Crystal record: Zn3InAlSe6 (R3)

The starting structure is a calculated one, made by putting other elements into a structure from the Materials Project or the Crystallography Open Database and relaxing it with the learned potential PET-OMat.

Method
Our DFT code relaxed the cell in r2SCAN, with our DFT code's soft PAW datasets, plane waves to 500 eV, Gaussian smearing of 0.02 eV. That geometry also served for the hybrid HSE06 (VASP). A copy was also relaxed with PBEsol (our DFT code).

Computing times, on virtual CPUs of a shared AMD EPYC server
Method | k-points | One run
r2SCAN (our DFT code) | 4×4×4 | 84 s on 1 CPU
PBEsol (our DFT code) | 4×4×4 | 37 s on 1 CPU
MN15-L (VASP) | 4×4×4 | not given
r2SCAN+D4 (our DFT code) | 4×4×4 | 55 s on 1 CPU
HSE06 (VASP) | 2×2×2 | not given
CAM-B3LYP (our DFT code) | 2×2×2 | 84 s on 1 CPU
One run is the wall time to compute the 11-atom cell from scratch, at fixed geometry with those k-points, plus any analysis of its bands, orbitals and charges, which differs between methods.

Structure
The crystal is trigonal (R3). Its primitive cell in POSCAR format:
Zn3InAlSe6
1.0
3.4699 2.0034 6.5402
-3.4699 2.0034 6.5402
0 -4.0067 6.5402
Al Zn Se In
1 3 6 1
Direct
0.8351 0.8351 0.8351
0.3115 0.6949 0.9933
0.6949 0.9933 0.3115
0.9933 0.3115 0.6949
0.7097 0.7097 0.7097
0.3663 0.3663 0.3663
0.0534 0.0534 0.0534
0.8966 0.1892 0.538
0.1892 0.538 0.8966
0.538 0.8966 0.1892
0.4988 0.4988 0.4988

Properties
Property | r2SCAN | HSE06 | PBEsol
Band gap (eV) | 1.85 | 2.34 | 1.28
Formation energy (eV/atom) | −0.845 | n/a | −0.658
Volume per atom (Å³) | 24.80 | n/a | 24.13
Mean static permittivity | 9.5 | n/a | n/a
Bulk modulus (GPa) | n/a | n/a | 43

In r2SCAN the valence edge is mainly Se p. CAM-B3LYP typically makes a semiconductor's gap 2.5 eV too wide. The hybrid CAM-B3LYP in our DFT code disagrees on the band gap, giving 4.94 eV.

Stability
At 0 K, r2SCAN finds no imaginary vibration at the zone centre.